Relaxed structures: TiSi

Films of TiSi with (100) faces were cut to different thicknesses. Each has the bulk's composition, and bare surfaces. The in-plane lattice was held at the bulk's, and all atoms relaxed.

The (100) surface of TiSi (Cmmm), 3.6 Å film, relaxed in PBEsol (GPAW):
4
Lattice="3.7891 0 0 0 4.1096 0 0 0 14.8173" pbc="T T F"
Ti 0 1.846 6.401
Si 1.895 3.901 6.527
Si 1.895 1.846 8.291
Ti 0 3.901 8.416

The (100) surface of TiSi (Cmmm), 7.3 Å film, relaxed in PBEsol (GPAW):
8
Lattice="3.7891 0 0 0 4.1096 0 0 0 18.452" pbc="T T F"
Ti 0 1.846 6.48
Si 1.895 3.901 6.491
Si 1.895 1.846 8.248
Ti 0 3.901 8.374
Ti 0 1.846 10.078
Si 1.895 3.901 10.204
Si 1.895 1.846 11.961
Ti 0 3.901 11.972

The (100) surface of TiSi (Cmmm), 14.5 Å film, relaxed in PBEsol (GPAW):
16
Lattice="3.7891 0 0 0 4.1096 0 0 0 25.7213" pbc="T T F"
Ti 0 1.846 6.487
Si 1.895 3.901 6.499
Si 1.895 1.846 8.258
Ti 0 3.901 8.368
Ti 0 1.846 10.129
Si 1.895 3.901 10.144
Si 1.895 1.846 11.942
Ti 0 3.901 11.95
Ti 0 1.846 13.771
Si 1.895 3.901 13.779
Si 1.895 1.846 15.577
Ti 0 3.901 15.592
Ti 0 1.846 17.353
Si 1.895 3.901 17.463
Si 1.895 1.846 19.222
Ti 0 3.901 19.235
